Crystal record: Fe3CoNi2Ge3 (Amm2)

This crystal was modelled from MnCoGe (P-62m) by replacing Mn by Fe, then replacing 66.7% of the Co by Ni in an ordered pattern.

How was it computed?
r2SCAN: meta-GGA DFT (our DFT code), gave the structure
HSE06: hybrid DFT (our DFT code), at the r2SCAN geometry
PBEsol: plane-wave DFT (our DFT code), relaxed for itself

Computing times, on virtual CPUs of a shared AMD EPYC server
Method | k-points | One run
r2SCAN (our DFT code) | 6×6×9 | 2.1 min on 2 CPUs
r2SCAN (VASP) | 6×6×9 | not given
PBEsol (our DFT code) | 6×6×9 | 2.2 min on 1 CPU
r2SCAN+rVV10 (our DFT code) | 6×6×9 | 2.7 min on 1 CPU
HSE06 (our DFT code) | 6×6×9 | 2.7 min on 12 CPUs
HSE12 (our DFT code) | 6×6×9 | 3.3 min on 12 CPUs
PBEsol+DMFT (w2dynamics) | 10×6×6 | not given
One run is the wall time to compute the 9-atom cell from scratch, at fixed geometry with those k-points, plus any analysis of its bands, orbitals and charges, which differs between methods. DMFT's k-points and times are for primitive cells, which can have fewer atoms, and one run covers its bands and all the iterations of its loop.

A machine-learned potential finds that this structure, once disturbed, distorts and gains at least 12 meV per atom. r2SCAN tends to overstate a metal's moments. HSE06 tends to make a metal's bands too wide and its moments too large, so a GGA is often nearer to measurement. The density of states is a broadened average over interpolated bands, and can be 20% or more from the value at the Fermi level itself. Bulk Fe3CoNi2Ge3 was computed with parallel spins. At its relaxed geometry under PBEsol, the lower of two antiparallel starts ends about 35 meV per magnetic atom higher, and no other order was tried.

Where are the atoms?
data_Fe3CoNi2Ge3
_symmetry_space_group_name_H-M 'Amm2'
_symmetry_Int_Tables_number 38
_cell_length_a 3.516
_cell_length_b 10.572
_cell_length_c 6.043
_cell_angle_alpha 90
_cell_angle_beta 90
_cell_angle_gamma 90
loop_
_atom_site_label
_atom_site_fract_x
_atom_site_fract_y
_atom_site_fract_z
Fe1 0 0.2051 0.2042
Fe2 0 0 0.5816
Ni1 0.5 0.374 0.3748
Co1 0.5 0 0.257
Ge1 0 0 0.0038
Ge2 0.5 0.1671 0.4997

What does the calculation predict?
Formation energy (eV/atom): r2SCAN gives −0.053, PBEsol gives −0.156
Spin moment per atom (μB): r2SCAN gives 0.91, HSE06 gives 1.05, PBEsol gives 0.81
Volume per atom (Å³): r2SCAN gives 12.48, PBEsol gives 12.07
Density of states within 0.4 eV of E_F (states/eV per atom): r2SCAN gives 0.64, HSE06 gives 0.27, PBEsol gives 0.89

It has no band gap in r2SCAN. It has none in HSE06 or HSE12 either. Dynamical mean-field theory (PBEsol+DMFT in w2dynamics; U = 7.3 eV and J = 0.88 eV on Co d; U = 6.6 eV and J = 0.82 eV on Fe d; U = 8.5 eV and J = 0.93 eV on Ni d) describes the paramagnet at 600 K. Such results depend on U and J. The paramagnet is a bad metal, in which d electrons of Fe scatter too strongly to form quasiparticles, so it has no mass enhancement. It has unscreened d moments of up to 2.0 μB.

What is known of its stability?
At 0 K, the machine-learned potential SevenNet-l3i5 finds it unstable, with imaginary vibration in a supercell of 18 atoms (down to 36i cm⁻¹).